Relaxed structures: Ag2GaBS4

In Ag2GaBS4, a fraction x of the S atoms was replaced by Se. Every composition used one cell of 8 atoms with 4 of these sites, and the atoms and the lattice relaxed.

Ag2GaBS4 (I-4), relaxed in mBEEF (VASP):
{"group": "I-4", "cell": {"a": 5.612, "c": 9.611}, "sites": [["Ag", "2a", 0, 0, 0], ["Ag", "2d", 0, 0.5, 0.75], ["B", "2c", 0, 0.5, 0.25], ["Ga", "2b", 0, 0, 0.5], ["S", "8g", 0.1836, 0.2813, 0.3627]]}

Ag2GaBS4 (I-4), relaxed in r2SCAN+D3(BJ) (our DFT code):
{"group": "I-4", "cell": {"a": 5.585, "c": 9.475}, "sites": [["Ag", "2a", 0, 0, 0], ["Ag", "2d", 0, 0.5, 0.75], ["B", "2c", 0, 0.5, 0.25], ["Ga", "2b", 0, 0, 0.5], ["S", "8g", 0.186, 0.2801, 0.3631]]}

Ag2GaBSeS3 (P1), relaxed in PBEsol (our DFT code):
8
Lattice="-2.7841 2.7084 4.826 2.8822 -2.7738 4.9192 2.7803 2.7694 -4.8633" pbc="T T T"
S 1.681 1.235 -1.342
Ag 0.096 5.208 -0.199
Ga 2.755 2.741 0.027
S 1.297 3.839 1.43
B 0.047 2.799 2.456
Ag 2.848 0.096 2.568
S 1.015 1.545 3.556
Se 1.721 -1.135 6.123

Ag2GaBSeS3 (P1), relaxed in r2SCAN+D3(BJ) (our DFT code):
8
Lattice="-2.8171 2.7503 4.7234 2.9412 -2.8239 4.8334 2.8084 2.8144 -4.7644" pbc="T T T"
S 1.735 1.256 -1.292
Ga 2.799 2.788 0.032
S 1.321 3.874 1.4
B 0.051 2.84 2.411
Ag 2.916 0.081 2.522
S 1.012 1.56 3.484
Ag 3.013 2.463 4.635
Se 1.754 -1.12 5.992

Ag2GaBSeS3 (P1), relaxed in HSE06 (our DFT code):
8
Lattice="-2.8233 2.8189 4.8221 2.9399 -2.8104 4.8811 2.817 2.8039 -4.8157" pbc="T T T"
S 1.807 1.256 -1.305
Ga 2.832 2.83 0.031
S 1.289 3.889 1.38
Ag 2.865 -0.024 2.514
B 0.069 2.873 2.474
S 1.064 1.612 3.542
Ag 2.978 2.69 4.784
Se 1.707 -1.069 6.167

Ag2GaBSeS3 (P1), relaxed in LDA (CP2K):
8
Lattice="-2.7677 2.6668 4.7982 2.8621 -2.7511 4.9004 2.7631 2.7458 -4.8465" pbc="T T T"
S 1.653 1.223 -1.343
Ag 0.104 5.121 -0.221
Ga 2.728 2.702 0.029
S 1.294 3.803 1.43
B 0.043 2.764 2.437
Ag 2.842 0.116 2.564
S 0.995 1.516 3.538
Se 1.718 -1.145 6.076

Ag2GaBSe2S2 (C2), relaxed in PBEsol (our DFT code):
{"group": "C2", "cell": {"a": 7.962, "b": 9.939, "c": 5.482, "beta": 133.34}, "sites": [["Ag", "2a", 0, 0.0252, 0], ["Ag", "2b", 0, 0.2334, 0.5], ["B", "2b", 0, 0.7426, 0.5], ["Ga", "2a", 0, 0.4999, 0], ["S", "4c", 0.1833, 0.637, 0.4633], ["Se", "4c", 0.2183, 0.8625, 0.9266]]}

Ag2GaBSe2S2 (C2), relaxed in mBEEF (VASP):
{"group": "C2", "cell": {"a": 8.124, "b": 9.861, "c": 5.633, "beta": 133.2}, "sites": [["Ag", "2a", 0, 0.9775, 0], ["Ag", "2b", 0, 0.7555, 0.5], ["B", "2b", 0, 0.2612, 0.5], ["Ga", "2a", 0, 0.5027, 0], ["S", "4c", 0.1756, 0.3644, 0.8941], ["Se", "4c", 0.2174, 0.1371, 0.5186]]}

Ag2GaBSe2S2 (C2), relaxed in r2SCAN+D3(BJ) (our DFT code):
{"group": "C2", "cell": {"a": 8.097, "b": 9.743, "c": 5.561, "beta": 133.37}, "sites": [["Ag", "2a", 0, 0.0261, 0], ["Ag", "2b", 0, 0.2331, 0.5], ["B", "2b", 0, 0.742, 0.5], ["Ga", "2a", 0, 0.4996, 0], ["S", "4c", 0.1781, 0.636, 0.4576], ["Se", "4c", 0.2195, 0.8635, 0.9225]]}

Ag2GaBSe2S2 (C2), relaxed in HSE06 (our DFT code):
{"group": "C2", "cell": {"a": 8.136, "b": 9.849, "c": 5.631, "beta": 133.64}, "sites": [["Ag", "2a", 0, 0.9799, 0], ["Ag", "2b", 0, 0.7611, 0.5], ["B", "2b", 0, 0.2588, 0.5], ["Ga", "2a", 0, 0.4985, 0], ["S", "4c", 0.1773, 0.3638, 0.8961], ["Se", "4c", 0.2194, 0.137, 0.5211]]}

Ag2GaBSe2S2 (C2), relaxed in LDA (CP2K):
{"group": "C2", "cell": {"a": 7.889, "b": 9.915, "c": 5.416, "beta": 133.2}, "sites": [["Ag", "2a", 0, 0.0256, 0], ["Ag", "2b", 0, 0.2328, 0.5], ["B", "2b", 0, 0.7427, 0.5], ["Ga", "2a", 0, 0.4993, 0], ["S", "4c", 0.1839, 0.6371, 0.4634], ["Se", "4c", 0.2184, 0.8627, 0.9288]]}

Ag2GaBSe3S (P1), relaxed in r2SCAN+D3(BJ) (our DFT code):
8
Lattice="-2.9399 2.8306 4.9104 2.9363 -2.8526 4.9203 2.9519 2.865 -4.9221" pbc="T T T"
Se 1.749 1.254 -1.331
Ga 2.922 2.87 0.011
Se 1.39 4.013 1.472
B 0.031 2.817 2.483
Ag 2.998 0.283 2.571
S 0.996 1.562 3.557
Ag 2.917 2.549 4.747
Se 1.741 -1.122 6.118

Ag2GaBSe3S (P1), relaxed in HSE06 (our DFT code):
8
Lattice="-2.9459 2.926 5.0393 2.9368 -2.8352 4.9808 2.9457 2.8351 -4.9859" pbc="T T T"
Se 1.844 1.243 -1.335
Se 1.325 4.03 1.424
Ag 2.915 0.094 2.556
B 0.052 2.86 2.574
S 1.074 1.636 3.633
Ag 2.845 2.853 4.94
Ga 0.013 0.086 5.001
Se 1.674 -1.053 6.354

Ag2GaBSe3S (P1), relaxed in LDA (CP2K):
8
Lattice="-2.8833 2.7486 4.9766 2.8701 -2.7904 4.992 2.8985 2.8061 -4.9997" pbc="T T T"
Se 1.672 1.229 -1.373
Ga 2.86 2.795 0.012
Se 1.361 3.951 1.494
B 0.029 2.744 2.507
Ag 2.936 0.296 2.617
S 0.99 1.519 3.601
Ag 2.874 2.461 4.792
Se 1.71 -1.153 6.21

Ag2GaBSe4 (I-4), relaxed in mBEEF (VASP):
{"group": "I-4", "cell": {"a": 5.891, "c": 10.266}, "sites": [["Ag", "2a", 0, 0, 0], ["Ag", "2d", 0, 0.5, 0.75], ["B", "2c", 0, 0.5, 0.25], ["Ga", "2b", 0, 0, 0.5], ["Se", "8g", 0.1919, 0.2802, 0.3631]]}

Ag2GaBSe4 (I-4), relaxed in HSE06 (our DFT code):
{"group": "I-4", "cell": {"a": 5.884, "c": 10.196}, "sites": [["Ag", "2a", 0, 0, 0], ["Ag", "2d", 0, 0.5, 0.75], ["B", "2c", 0, 0.5, 0.25], ["Ga", "2b", 0, 0, 0.5], ["Se", "8g", 0.192, 0.2794, 0.3632]]}

Ag2GaBSe4 (I-4), relaxed in LDA (CP2K):
{"group": "I-4", "cell": {"a": 5.721, "c": 10.259}, "sites": [["Ag", "2a", 0, 0, 0], ["Ag", "2d", 0, 0.5, 0.75], ["B", "2c", 0, 0.5, 0.25], ["Ga", "2b", 0, 0, 0.5], ["Se", "8g", 0.2005, 0.279, 0.3627]]}
